Relaxed structures: NbSn2S4Se2

In NbSn2S4Se2, one Se atom in 8 (next to 3 Sn) was replaced by As, Sb or Bi. All runs used one cell of 36 atoms, in which the atoms and the lattice relaxed.

As substituting for Se (next to 3 Sn) in NbSn2S4Se2 (P3m1), 1 in 8, relaxed in PBE+D3(BJ):
{"group": "P3m1", "cell": {"a": 7.184, "c": 17.673}, "sites": [["As", "1a", 0, 0, 0.0896], ["Nb", "1b", "1/3", "2/3", 0.6718], ["Nb", "3d", 0.334, 0.167, 0.6722], ["S", "1a", 0, 0, 0.4239], ["S", "1a", 0, 0, 0.752], ["S", "1c", "2/3", "1/3", 0.2532], ["S", "1c", "2/3", "1/3", 0.9073], ["S", "3d", 0.0003, 0.5002, 0.752], ["S", "3d", 0.1666, 0.3332, 0.2531], ["S", "3d", 0.1694, 0.3388, 0.9026], ["S", "3d", 0.5001, 0.0003, 0.4239], ["Se", "1c", "2/3", "1/3", 0.5798], ["Se", "3d", 0.1665, 0.333, 0.5799], ["Se", "3d", 0.5001, 0.0001, 0.0863], ["Sn", "1b", "1/3", "2/3", 0.3385], ["Sn", "1b", "1/3", "2/3", 0.9906], ["Sn", "3d", 0.3266, 0.1633, 0.9894], ["Sn", "3d", 0.3333, 0.1666, 0.3384]]}

Sb substituting for Se (next to 3 Sn) in NbSn2S4Se2 (P3m1), 1 in 8, relaxed in PBE+D3(BJ):
{"group": "P3m1", "cell": {"a": 7.191, "c": 17.774}, "sites": [["Nb", "1b", "1/3", "2/3", 0.6711], ["Nb", "3d", 0.3342, 0.1671, 0.6719], ["S", "1a", 0, 0, 0.4246], ["S", "1a", 0, 0, 0.7513], ["S", "1c", "2/3", "1/3", 0.2548], ["S", "1c", "2/3", "1/3", 0.903], ["S", "3d", 0.0006, 0.5003, 0.751], ["S", "3d", 0.1677, 0.3355, 0.2552], ["S", "3d", 0.1716, 0.3432, 0.9008], ["S", "3d", 0.501, 0.0019, 0.4254], ["Sb", "1a", 0, 0, 0.102], ["Se", "1c", "2/3", "1/3", 0.5801], ["Se", "3d", 0.1664, 0.3328, 0.5801], ["Se", "3d", 0.5017, 0.0034, 0.0845], ["Sn", "1b", "1/3", "2/3", 0.3421], ["Sn", "1b", "1/3", "2/3", 0.9918], ["Sn", "3d", 0.3288, 0.1644, 0.9843], ["Sn", "3d", 0.3336, 0.1668, 0.3399]]}

Bi substituting for Se (next to 3 Sn) in NbSn2S4Se2 (P3m1), 1 in 8, relaxed in PBE+D3(BJ):
{"group": "P3m1", "cell": {"a": 7.189, "c": 17.831}, "sites": [["Bi", "1a", 0, 0, 0.1089], ["Nb", "1b", "1/3", "2/3", 0.6707], ["Nb", "3d", 0.3342, 0.1671, 0.6716], ["S", "1a", 0, 0, 0.4246], ["S", "1a", 0, 0, 0.7509], ["S", "1c", "2/3", "1/3", 0.2553], ["S", "1c", "2/3", "1/3", 0.9017], ["S", "3d", 0.0006, 0.5003, 0.7504], ["S", "3d", 0.1676, 0.3352, 0.2556], ["S", "3d", 0.1729, 0.3459, 0.9001], ["S", "3d", 0.5016, 0.0032, 0.4258], ["Se", "1c", "2/3", "1/3", 0.5802], ["Se", "3d", 0.1664, 0.3327, 0.5801], ["Se", "3d", 0.5023, 0.0046, 0.0843], ["Sn", "1b", "1/3", "2/3", 0.3435], ["Sn", "1b", "1/3", "2/3", 0.9924], ["Sn", "3d", 0.3286, 0.1643, 0.9823], ["Sn", "3d", 0.3337, 0.1669, 0.3403]]}
